Relaxed structures: BiSbSe3

Biaxial strain was applied to a sheet of BiSbSe3 in its plane. Positive strain is tensile. Only the atoms relaxed in the strained cells.

A sheet of BiSbSe3, +1% biaxial strain in its plane, relaxed in PBE (GPAW):
10
Lattice="7.2171 0 0 0 4.1605 0 0 0 19.9709" pbc="T T F"
Se 4.725 0 6.522
Se 1.283 2.08 6.557
Sb 2.42 0 8.085
Bi 6.006 2.08 8.066
Se 0 0 9.985
Se 3.609 2.08 9.985
Sb 4.797 0 11.886
Bi 1.212 2.08 11.904
Se 2.493 0 13.449
Se 5.934 2.08 13.414

A sheet of BiSbSe3, +2% biaxial strain in its plane, relaxed in PBE (GPAW):
10
Lattice="7.2886 0 0 0 4.2017 0 0 0 19.9709" pbc="T T F"
Se 4.771 0 6.558
Se 1.297 2.101 6.592
Sb 2.445 0 8.1
Bi 6.065 2.101 8.082
Se 0 0 9.985
Se 3.644 2.101 9.985
Sb 4.844 0 11.871
Bi 1.224 2.101 11.889
Se 2.517 0 13.413
Se 5.992 2.101 13.379

A sheet of BiSbSe3, +3% biaxial strain in its plane, relaxed in PBE (GPAW):
10
Lattice="7.36 0 0 0 4.2429 0 0 0 19.9709" pbc="T T F"
Se 4.818 0 6.594
Se 1.31 2.121 6.627
Sb 2.47 0 8.116
Bi 6.124 2.121 8.098
Se 0 0 9.985
Se 3.68 2.121 9.985
Sb 4.89 0 11.855
Bi 1.237 2.121 11.873
Se 6.05 2.121 13.344
Se 2.542 0 13.377
